Relaxed structures: NbWS2Se2

The amount of Sb in NbWS2Se2 was varied, by putting it in place of one W atom in cells of 54 and 24 atoms. In each cell the atoms and the lattice relaxed.

Sb substituting for W in NbWS2Se2 (P-6m2), 11.1% Sb, relaxed in PBE+D3(BJ) (VASP):
{"group": "P-6m2", "cell": {"a": 9.951, "c": 12.214}, "sites": [["Nb", "3j", 0.2198, 0.1099, 0], ["Nb", "3j", 0.222, 0.4441, 0], ["Nb", "3j", 0.5547, 0.1094, 0], ["S", "2g", 0, 0, 0.129], ["S", "2h", "1/3", "2/3", 0.1274], ["S", "2i", "2/3", "1/3", 0.1264], ["S", "12o", 0.3331, 0.0001, 0.1274], ["Sb", "1b", 0, 0, 0.5], ["Se", "6n", 0.2215, 0.443, 0.3635], ["Se", "6n", 0.2427, 0.1213, 0.3621], ["Se", "6n", 0.5576, 0.1153, 0.3564], ["W", "1d", "1/3", "2/3", 0.5], ["W", "1f", "2/3", "1/3", 0.5], ["W", "6m", 0.349, 0.0028, 0.5]]}

Sb substituting for W in NbWS2Se2 (P-6m2), 25% Sb, relaxed in PBE+D3(BJ) (VASP):
{"group": "P-6m2", "cell": {"a": 6.739, "c": 12.112}, "sites": [["Nb", "1c", "1/3", "2/3", 0], ["Nb", "3j", 0.3309, 0.1655, 0], ["S", "2g", 0, 0, 0.1279], ["S", "6n", 0.5001, 0.0002, 0.1267], ["Sb", "1b", 0, 0, 0.5], ["Se", "2h", "1/3", "2/3", 0.3662], ["Se", "6n", 0.355, 0.1775, 0.3574], ["W", "3k", 0.5042, 0.0084, 0.5]]}
